Relaxed structures: TaSiC2

In TaSiC2, every Ta atom was replaced by Zr, Nb or Hf. Each began in the structure of TaSiC2, and the atoms and the lattice relaxed within its symmetry.

NbSiC2 (P63mc), relaxed in PBE:
{"group": "P6_3mc", "cell": {"a": 3.224, "c": 11.059}, "sites": [["C", "2a", 0, 0, 0.0138], ["C", "2b", "1/3", "2/3", 0.7364], ["Nb", "2a", 0, 0, 0.3145], ["Si", "2b", "1/3", "2/3", 0.5594]]}

HfSiC2 (P63mc), relaxed in PBE:
{"group": "P6_3mc", "cell": {"a": 3.368, "c": 10.838}, "sites": [["C", "2a", 0, 0, 0.0151], ["C", "2b", "1/3", "2/3", 0.7364], ["Hf", "2a", 0, 0, 0.3079], ["Si", "2b", "1/3", "2/3", 0.5646]]}
